Computed properties of Sr3Mn2FeO9 (P3m1)

The starting structure is a calculated one from the Alexandria database (agm004674091).

How was it computed?
The geometry is from PBEsol (GPAW, 800 eV cutoff) under symmetry constraints. Values from the machine-learned potential MACE-MPA-0 follow a separate relaxation.

Computing times, on virtual CPUs of a shared Intel Xeon server
Method | k-points | One run
PBEsol (GPAW) | 7×7×5 | 4.9 min on 8 CPUs
r2SCAN (VASP) | 7×7×5 | not given
TM (VASP) | 7×7×5 | not given
HSE06 (VASP) | 4×4×3 | not given
MACE-MPA-0 | n/a | under 1 s on 1 CPU
PBEsol+DMFT (w2dynamics) | 8×8×6 | not given
One run is the wall time to compute the 15-atom cell from scratch, at fixed geometry with those k-points, plus any analysis of its bands, orbitals and charges, which differs between methods. DMFT's k-points and times are for primitive cells, which can have fewer atoms, and one run covers its bands and all the iterations of its loop.

The relaxed crystal lies within 0.1 Å of the higher symmetry P-3m1. In a test of crystals so near a higher symmetry, about one in twenty had stopped over 1 meV per atom short of its minimum. The formation energy's elemental references include antiferromagnetic fcc Mn. Bulk Sr3Mn2FeO9 was computed with one antiparallel order, which can lower its symmetry. At its relaxed geometry under PBEsol, the parallel order ends about 85 meV per magnetic atom higher, and no other order was tried.

Where are the atoms?
The crystal is trigonal (P3m1). Its primitive cell in extended XYZ format, in Å:
15
Lattice="5.3718 0 0 -2.6859 4.6521 0 0 0 6.5719" pbc="T T T"
O 2.686 0.011 0.009
O 4.019 2.32 0.009
O 1.353 2.32 0.009
O -1.342 3.876 4.384
O 4.018 0.781 2.181
O 0 1.552 4.384
O 2.686 3.089 2.181
O 1.342 3.876 4.384
O 1.353 0.781 2.181
Mn 0 3.101 5.499
Mn 2.686 1.551 1.086
Fe 0 0 3.267
Sr 0 0 6.561
Sr 0 3.101 2.202
Sr 2.686 1.551 4.379

What does the calculation predict?
Property | Method and value
Formation energy (eV/atom) | PBEsol gives −2.214
Spin moment per atom (μB) | PBEsol gives 0.27
Volume per atom (Å³) | PBEsol gives 10.95, MACE-MPA-0 gives 11.86
Bulk modulus (GPa) | MACE-MPA-0 gives 132

It has no band gap in PBEsol, and the states at the Fermi level are mainly Fe d, Mn d and O p. Dynamical mean-field theory (PBEsol+DMFT in w2dynamics; U = 7.2 eV and J = 0.82 eV on Fe d; U = 6.8 eV and J = 0.76 eV on Mn d; a static U of 8 eV on O p) describes the paramagnet at 600 K. Such results depend on U and J, and some true Mott insulators stay metals. The paramagnet is a bad metal, in which d electrons of Mn scatter too strongly to form quasiparticles, so it has no mass enhancement. It has unscreened d moments of up to 3.5 μB.

What is known of its stability?
At 0 K, MACE-MPA-0 finds no imaginary vibration at the zone centre.